Monoclinic Zr4Se2Te3S3 from first principles

This crystal was modelled from Zr2SeTe3 (Pm; itself made from ZrTe2 by substitution) by replacing 50% of the Te by S in an ordered pattern.

r2SCAN+D3(BJ): meta-GGA DFT (our DFT code), gave the structure
HSE06+D3(BJ): hybrid DFT (VASP), at the r2SCAN+D3(BJ) geometry
rVV10: plane-wave DFT (our DFT code), relaxed for itself

Computing times, on virtual CPUs of a shared AMD EPYC server
Method | k-points | One run
r2SCAN+D3(BJ) (our DFT code) | 5×5×5 | 2.5 min on 1 CPU
rVV10 (our DFT code) | 5×5×5 | 1.7 min on 1 CPU
LAK (VASP) | 5×5×5 | not given
HSE03 (our DFT code) | 3×3×3 | 79 s on 2 CPUs
HSE06+D3(BJ) (VASP) | 3×3×3 | not given
One run is the wall time to compute the 12-atom cell from scratch, at fixed geometry with those k-points, plus any analysis of its bands, orbitals and charges, which differs between methods.

Spin-orbit coupling is left out of the properties listed below, though the crystal holds Te. The formation energy's elemental references include the S8 molecule. The density of states is a broadened average over interpolated bands, and can be 20% or more from the value at the Fermi level itself.

The crystal is monoclinic, Cm (No. 8), with a = 13.040 Å, b = 7.625 Å, c = 9.208 Å, β = 134.2°. Its sites are Se 4b (0.2035, 0.248, 0.662); Zr 4b (0.2442, 0.255, 0.993), 2a (0.5111, 0, 0.513), 2a (0.0037, 0, 0.501); S 2a (0.9361, 0, 0.167), 2a (0.5604, 0, 0.834), 2a (0.0659, 0, 0.839); Te 2a (0.4697, 0, 0.159), 4b (0.2789, 0.246, 0.338).

Property | r2SCAN+D3(BJ) | HSE06+D3(BJ) | rVV10
Band gap (eV) | 0.18 | 0.44 | 0.00
Formation energy (eV/atom) | −1.480 | n/a | −1.265
Volume per atom (Å³) | 27.35 | n/a | 27.77
Bulk modulus (GPa) | 28 | n/a | 29
Density of states within 0.4 eV of E_F (states/eV per atom) | n/a | n/a | 0.19
Shear modulus (GPa) | 20 | n/a | 18

MN12-L in the program VASP has no result, as it failed a test of convergence.

At 0 K, rVV10 finds no imaginary vibration at the zone centre. Its r2SCAN+D3(BJ) energy of mixing from Zr2SeTe3 and Zr2SeS3 in the Pm structure is +15 meV/atom.